Computed properties of YTi2Rh2 (I4/mmm)

The starting structure is a calculated one from the Alexandria database (agm002948856).

How was it computed?
The geometry is from r2SCAN (our DFT code, 500 eV cutoff) under symmetry constraints. Single-point runs followed with the hybrid HSE06 (our DFT code). Values from PBEsol (our DFT code) and the machine-learned potential PET-OMAD-S follow a separate relaxation.

Computing times, on virtual CPUs of a shared AMD EPYC server
Method | k-points | One run
r2SCAN (our DFT code) | 8×8×8 | 28 s on 1 CPU
r2SCAN (VASP) | 8×8×8 | not given
PBEsol (our DFT code) | 8×8×8 | 23 s on 1 CPU
TM (VASP) | 8×8×8 | not given
r2SCAN+SOC (our DFT code) | 8×8×8 | 62 s on 1 CPU
HSE06 (our DFT code) | 8×8×8 | 84 s on 6 CPUs
PET-OMAD-S | n/a | under 1 s on 1 CPU
One run is the wall time to compute the 5-atom cell from scratch, at fixed geometry with those k-points, plus any analysis of its bands, orbitals and charges, which differs between methods.

HSE06 tends to make a metal's bands too wide and its moments too large, so a GGA is often nearer to measurement. The density of states is a broadened average over interpolated bands, and can be 20% or more from the value at the Fermi level itself.

What does the calculation predict?
Property | r2SCAN | HSE06 | PBEsol | PET-OMAD-S
Formation energy (eV/atom) | −0.723 | n/a | −0.641 | −0.661
Volume per atom (Å³) | 18.99 | n/a | 18.53 | 18.50
Bulk modulus (GPa) | n/a | n/a | 137 | 127
Density of states at E_F (states/eV per atom) | 0.97 | 0.81 | 0.98 | n/a
Shear modulus (GPa) | n/a | n/a | 32 | 29
Debye temperature from elasticity (K) | n/a | n/a | 270 | 260
Highest phonon at Γ (cm⁻¹) | n/a | n/a | 288 | 290

It has no band gap in r2SCAN. It has none in HSE06 either.

What is known of its stability?
At 0 K, PBEsol finds no imaginary vibration at the zone centre.

Where are the atoms?
data_YTi2Rh2
_symmetry_space_group_name_H-M 'I4/mmm'
_symmetry_Int_Tables_number 139
_cell_length_a 4.23
_cell_length_b 4.23
_cell_length_c 10.612
_cell_angle_alpha 90
_cell_angle_beta 90
_cell_angle_gamma 90
loop_
_atom_site_label
_atom_site_fract_x
_atom_site_fract_y
_atom_site_fract_z
Ti1 0 0.5 0.25
Y1 0 0 0
Rh1 0 0 0.3777